Relaxed structures: In3Al3P2As4

Biaxial strain was applied to In3Al3P2As4 in the (0001) plane. Positive strain is tensile. Indices refer to the conventional cell of the ordered crystal (P3m1). The atoms and the rest of the lattice relaxed, so that the only stress is the imposed one.

In3Al3P2As4 (P3m1), relaxed in HSE06 (VASP):
{"group": "P3m1", "cell": {"a": 4.109, "c": 20.233}, "sites": [["Al", "1b", "1/3", "2/3", 0.3003], ["Al", "1c", "2/3", "1/3", 0.4517], ["Al", "1c", "2/3", "1/3", 0.9618], ["As", "1a", 0, 0, 0.9997], ["As", "1b", "1/3", "2/3", 0.1796], ["As", "1b", "1/3", "2/3", 0.662], ["As", "1c", "2/3", "1/3", 0.841], ["In", "1a", 0, 0, 0.13], ["In", "1a", 0, 0, 0.6123], ["In", "1b", "1/3", "2/3", 0.7914], ["P", "1a", 0, 0, 0.4858], ["P", "1c", "2/3", "1/3", 0.3344]]}

In3Al3P2As4 (P3m1), relaxed in PBEsol (VASP):
{"group": "P3m1", "cell": {"a": 4.104, "c": 20.202}, "sites": [["Al", "1b", "1/3", "2/3", 0.3008], ["Al", "1c", "2/3", "1/3", 0.452], ["Al", "1c", "2/3", "1/3", 0.962], ["As", "1a", 0, 0, 0.9998], ["As", "1b", "1/3", "2/3", 0.1797], ["As", "1b", "1/3", "2/3", 0.6618], ["As", "1c", "2/3", "1/3", 0.8408], ["In", "1a", 0, 0, 0.13], ["In", "1a", 0, 0, 0.6119], ["In", "1b", "1/3", "2/3", 0.7911], ["P", "1a", 0, 0, 0.4856], ["P", "1c", "2/3", "1/3", 0.3344]]}

In3Al3P2As4 (P3m1), -1.5% biaxial strain in the (0001) plane, relaxed in HSE06 (VASP):
{"group": "P3m1", "cell": {"a": 4.047, "c": 20.397}, "sites": [["Al", "1b", "1/3", "2/3", 0.3], ["Al", "1c", "2/3", "1/3", 0.4513], ["Al", "1c", "2/3", "1/3", 0.9615], ["As", "1a", 0, 0, 0.0003], ["As", "1b", "1/3", "2/3", 0.1804], ["As", "1b", "1/3", "2/3", 0.6625], ["As", "1c", "2/3", "1/3", 0.8417], ["In", "1a", 0, 0, 0.1293], ["In", "1a", 0, 0, 0.6113], ["In", "1b", "1/3", "2/3", 0.7906], ["P", "1a", 0, 0, 0.4861], ["P", "1c", "2/3", "1/3", 0.3349]]}

In3Al3P2As4 (P3m1), -1.5% biaxial strain in the (0001) plane, relaxed in PBEsol (VASP):
{"group": "P3m1", "cell": {"a": 4.043, "c": 20.382}, "sites": [["Al", "1b", "1/3", "2/3", 0.3004], ["Al", "1c", "2/3", "1/3", 0.4516], ["Al", "1c", "2/3", "1/3", 0.9615], ["As", "1a", 0, 0, 0.0005], ["As", "1b", "1/3", "2/3", 0.1806], ["As", "1b", "1/3", "2/3", 0.6624], ["As", "1c", "2/3", "1/3", 0.8416], ["In", "1a", 0, 0, 0.1293], ["In", "1a", 0, 0, 0.611], ["In", "1b", "1/3", "2/3", 0.7902], ["P", "1a", 0, 0, 0.486], ["P", "1c", "2/3", "1/3", 0.335]]}

In3Al3P2As4 (P3m1), -1.5% biaxial strain in the (0001) plane, relaxed in r2SCAN (VASP):
{"group": "P3m1", "cell": {"a": 4.048, "c": 20.418}, "sites": [["Al", "1b", "1/3", "2/3", 0.3], ["Al", "1c", "2/3", "1/3", 0.4512], ["Al", "1c", "2/3", "1/3", 0.9616], ["As", "1a", 0, 0, 0.0002], ["As", "1b", "1/3", "2/3", 0.1806], ["As", "1b", "1/3", "2/3", 0.6626], ["As", "1c", "2/3", "1/3", 0.842], ["In", "1a", 0, 0, 0.1292], ["In", "1a", 0, 0, 0.6112], ["In", "1b", "1/3", "2/3", 0.7906], ["P", "1a", 0, 0, 0.4859], ["P", "1c", "2/3", "1/3", 0.3349]]}

In3Al3P2As4 (P3m1), -0.75% biaxial strain in the (0001) plane, relaxed in HSE06 (VASP):
{"group": "P3m1", "cell": {"a": 4.078, "c": 20.314}, "sites": [["Al", "1b", "1/3", "2/3", 0.3002], ["Al", "1c", "2/3", "1/3", 0.4515], ["Al", "1c", "2/3", "1/3", 0.9616], ["As", "1a", 0, 0, 0], ["As", "1b", "1/3", "2/3", 0.18], ["As", "1b", "1/3", "2/3", 0.6623], ["As", "1c", "2/3", "1/3", 0.8413], ["In", "1a", 0, 0, 0.1297], ["In", "1a", 0, 0, 0.6118], ["In", "1b", "1/3", "2/3", 0.791], ["P", "1a", 0, 0, 0.4859], ["P", "1c", "2/3", "1/3", 0.3346]]}

In3Al3P2As4 (P3m1), -0.75% biaxial strain in the (0001) plane, relaxed in PBEsol (VASP):
{"group": "P3m1", "cell": {"a": 4.074, "c": 20.29}, "sites": [["Al", "1b", "1/3", "2/3", 0.3006], ["Al", "1c", "2/3", "1/3", 0.4518], ["Al", "1c", "2/3", "1/3", 0.9618], ["As", "1a", 0, 0, 0.0001], ["As", "1b", "1/3", "2/3", 0.1802], ["As", "1b", "1/3", "2/3", 0.6621], ["As", "1c", "2/3", "1/3", 0.8412], ["In", "1a", 0, 0, 0.1297], ["In", "1a", 0, 0, 0.6114], ["In", "1b", "1/3", "2/3", 0.7907], ["P", "1a", 0, 0, 0.4858], ["P", "1c", "2/3", "1/3", 0.3347]]}

In3Al3P2As4 (P3m1), -0.75% biaxial strain in the (0001) plane, relaxed in r2SCAN (VASP):
{"group": "P3m1", "cell": {"a": 4.079, "c": 20.335}, "sites": [["Al", "1b", "1/3", "2/3", 0.3001], ["Al", "1c", "2/3", "1/3", 0.4515], ["Al", "1c", "2/3", "1/3", 0.9617], ["As", "1a", 0, 0, 0.9999], ["As", "1b", "1/3", "2/3", 0.1802], ["As", "1b", "1/3", "2/3", 0.6623], ["As", "1c", "2/3", "1/3", 0.8416], ["In", "1a", 0, 0, 0.1296], ["In", "1a", 0, 0, 0.6117], ["In", "1b", "1/3", "2/3", 0.791], ["P", "1a", 0, 0, 0.4857], ["P", "1c", "2/3", "1/3", 0.3346]]}

In3Al3P2As4 (P3m1), +0.75% biaxial strain in the (0001) plane, relaxed in HSE06 (VASP):
{"group": "P3m1", "cell": {"a": 4.14, "c": 20.158}, "sites": [["Al", "1b", "1/3", "2/3", 0.3004], ["Al", "1c", "2/3", "1/3", 0.4519], ["Al", "1c", "2/3", "1/3", 0.962], ["As", "1a", 0, 0, 0.9994], ["As", "1b", "1/3", "2/3", 0.1792], ["As", "1b", "1/3", "2/3", 0.6617], ["As", "1c", "2/3", "1/3", 0.8406], ["In", "1a", 0, 0, 0.1304], ["In", "1a", 0, 0, 0.6128], ["In", "1b", "1/3", "2/3", 0.7918], ["P", "1a", 0, 0, 0.4857], ["P", "1c", "2/3", "1/3", 0.3342]]}

In3Al3P2As4 (P3m1), +0.75% biaxial strain in the (0001) plane, relaxed in PBEsol (VASP):
{"group": "P3m1", "cell": {"a": 4.135, "c": 20.115}, "sites": [["Al", "1b", "1/3", "2/3", 0.3009], ["Al", "1c", "2/3", "1/3", 0.4523], ["Al", "1c", "2/3", "1/3", 0.9622], ["As", "1a", 0, 0, 0.9994], ["As", "1b", "1/3", "2/3", 0.1793], ["As", "1b", "1/3", "2/3", 0.6615], ["As", "1c", "2/3", "1/3", 0.8405], ["In", "1a", 0, 0, 0.1304], ["In", "1a", 0, 0, 0.6124], ["In", "1b", "1/3", "2/3", 0.7915], ["P", "1a", 0, 0, 0.4854], ["P", "1c", "2/3", "1/3", 0.3342]]}

In3Al3P2As4 (P3m1), +0.75% biaxial strain in the (0001) plane, relaxed in r2SCAN (VASP):
{"group": "P3m1", "cell": {"a": 4.14, "c": 20.174}, "sites": [["Al", "1b", "1/3", "2/3", 0.3004], ["Al", "1c", "2/3", "1/3", 0.4519], ["Al", "1c", "2/3", "1/3", 0.9621], ["As", "1a", 0, 0, 0.9993], ["As", "1b", "1/3", "2/3", 0.1793], ["As", "1b", "1/3", "2/3", 0.6618], ["As", "1c", "2/3", "1/3", 0.8409], ["In", "1a", 0, 0, 0.1303], ["In", "1a", 0, 0, 0.6127], ["In", "1b", "1/3", "2/3", 0.7918], ["P", "1a", 0, 0, 0.4855], ["P", "1c", "2/3", "1/3", 0.3342]]}

In3Al3P2As4 (P3m1), +1.5% biaxial strain in the (0001) plane, relaxed in HSE06 (VASP):
{"group": "P3m1", "cell": {"a": 4.17, "c": 20.074}, "sites": [["Al", "1b", "1/3", "2/3", 0.3006], ["Al", "1c", "2/3", "1/3", 0.4521], ["Al", "1c", "2/3", "1/3", 0.9622], ["As", "1a", 0, 0, 0.9991], ["As", "1b", "1/3", "2/3", 0.1788], ["As", "1b", "1/3", "2/3", 0.6615], ["As", "1c", "2/3", "1/3", 0.8402], ["In", "1a", 0, 0, 0.1307], ["In", "1a", 0, 0, 0.6132], ["In", "1b", "1/3", "2/3", 0.7922], ["P", "1a", 0, 0, 0.4855], ["P", "1c", "2/3", "1/3", 0.3339]]}

In3Al3P2As4 (P3m1), +1.5% biaxial strain in the (0001) plane, relaxed in PBEsol (VASP):
{"group": "P3m1", "cell": {"a": 4.166, "c": 20.029}, "sites": [["Al", "1b", "1/3", "2/3", 0.3011], ["Al", "1c", "2/3", "1/3", 0.4525], ["Al", "1c", "2/3", "1/3", 0.9624], ["As", "1a", 0, 0, 0.9991], ["As", "1b", "1/3", "2/3", 0.1789], ["As", "1b", "1/3", "2/3", 0.6612], ["As", "1c", "2/3", "1/3", 0.8401], ["In", "1a", 0, 0, 0.1307], ["In", "1a", 0, 0, 0.6129], ["In", "1b", "1/3", "2/3", 0.7919], ["P", "1a", 0, 0, 0.4852], ["P", "1c", "2/3", "1/3", 0.3339]]}

In3Al3P2As4 (P3m1), +1.5% biaxial strain in the (0001) plane, relaxed in r2SCAN (VASP):
{"group": "P3m1", "cell": {"a": 4.171, "c": 20.096}, "sites": [["Al", "1b", "1/3", "2/3", 0.3005], ["Al", "1c", "2/3", "1/3", 0.4521], ["Al", "1c", "2/3", "1/3", 0.9622], ["As", "1a", 0, 0, 0.999], ["As", "1b", "1/3", "2/3", 0.1789], ["As", "1b", "1/3", "2/3", 0.6615], ["As", "1c", "2/3", "1/3", 0.8405], ["In", "1a", 0, 0, 0.1306], ["In", "1a", 0, 0, 0.6131], ["In", "1b", "1/3", "2/3", 0.7922], ["P", "1a", 0, 0, 0.4854], ["P", "1c", "2/3", "1/3", 0.334]]}

In3Al3P2As4 (P3m1), +1.5% biaxial strain in the (0001) plane, other dimensions held, relaxed in HSE06 (VASP):
{"group": "P3m1", "cell": {"a": 4.17, "c": 20.233}, "sites": [["Al", "1b", "1/3", "2/3", 0.3003], ["Al", "1c", "2/3", "1/3", 0.4519], ["Al", "1c", "2/3", "1/3", 0.9619], ["As", "1a", 0, 0, 0.9993], ["As", "1b", "1/3", "2/3", 0.1789], ["As", "1b", "1/3", "2/3", 0.6616], ["As", "1c", "2/3", "1/3", 0.8404], ["In", "1a", 0, 0, 0.1305], ["In", "1a", 0, 0, 0.6131], ["In", "1b", "1/3", "2/3", 0.792], ["P", "1a", 0, 0, 0.4858], ["P", "1c", "2/3", "1/3", 0.3342]]}

In3Al3P2As4 (P3m1), +1.5% biaxial strain in the (0001) plane, other dimensions held, relaxed in PBEsol (VASP):
{"group": "P3m1", "cell": {"a": 4.166, "c": 20.202}, "sites": [["Al", "1b", "1/3", "2/3", 0.3008], ["Al", "1c", "2/3", "1/3", 0.4523], ["Al", "1c", "2/3", "1/3", 0.9621], ["As", "1a", 0, 0, 0.9994], ["As", "1b", "1/3", "2/3", 0.1791], ["As", "1b", "1/3", "2/3", 0.6614], ["As", "1c", "2/3", "1/3", 0.8402], ["In", "1a", 0, 0, 0.1305], ["In", "1a", 0, 0, 0.6127], ["In", "1b", "1/3", "2/3", 0.7916], ["P", "1a", 0, 0, 0.4856], ["P", "1c", "2/3", "1/3", 0.3342]]}

In3Al3P2As4 (P3m1), +1.5% biaxial strain in the (0001) plane, other dimensions held, relaxed in r2SCAN (VASP):
{"group": "P3m1", "cell": {"a": 4.171, "c": 20.253}, "sites": [["Al", "1b", "1/3", "2/3", 0.3003], ["Al", "1c", "2/3", "1/3", 0.4519], ["Al", "1c", "2/3", "1/3", 0.962], ["As", "1a", 0, 0, 0.9992], ["As", "1b", "1/3", "2/3", 0.1791], ["As", "1b", "1/3", "2/3", 0.6617], ["As", "1c", "2/3", "1/3", 0.8407], ["In", "1a", 0, 0, 0.1304], ["In", "1a", 0, 0, 0.6129], ["In", "1b", "1/3", "2/3", 0.7919], ["P", "1a", 0, 0, 0.4856], ["P", "1c", "2/3", "1/3", 0.3342]]}
